Hf3TaW2N6 (P-6)

Hf3TaW2N6 was built from HfWN2 (P-6; itself made from TaN by substitution) by replacing 33.3% of the W by Ta in an ordered pattern.

Method
VASP relaxed the cell in PBE, with PBE PAW potentials (N, Hf_pv, Ta_pv, W_sv), a 520 eV cutoff, Gaussian smearing of 0.1 eV. A copy was also relaxed with the machine-learned potential SevenNet-0.

Computing times, on virtual CPUs of a shared server
Method | k-points | One run
PBE (VASP) | 7×7×5 | 3.8 min on 1 CPU
r2SCAN (VASP) | 7×7×5 | 5.2 min on 2 CPUs
SevenNet-0 | n/a | under 1 s on 1 CPU
One run is the wall time to compute the 12-atom cell from scratch, at fixed geometry with those k-points, plus any analysis of its bands, orbitals and charges, which differs between methods.

The density of states is a broadened average over interpolated bands, and can be 20% or more from the value at the Fermi level itself.

Structure
The crystal is hexagonal (P-6). Its primitive cell in extended XYZ format, in Å:
12
Lattice="5.255 0 0 -2.6275 4.551 0 0 0 5.8919" pbc="T T T"
N -0.521 4.535 4.357
N 1.561 2.735 4.357
N -1.039 1.832 4.357
N -0.521 4.535 1.535
N 1.561 2.735 1.535
N -1.039 1.832 1.535
Hf 0 0 4.417
Hf 2.628 1.517 5.892
Hf 0 0 1.475
Ta 0 3.034 0
W 0 3.034 2.946
W 2.628 1.517 2.946

Properties
Method | Formation energy (eV/atom) | Volume per atom (Å³) | Bulk modulus (GPa) | Density of states within 0.4 eV of E_F (states/eV per atom)
PBE | −1.055 | 11.74 | n/a | 0.17
SevenNet-0 | −0.926 | 11.68 | 232 | n/a

It has no band gap in PBE.

Stability
At 0 K, SevenNet-0 finds a vibration that is very soft or unstable. Its PBE energy of mixing from HfWN2 and HfTaN2 in the P3 structure is −19 meV/atom.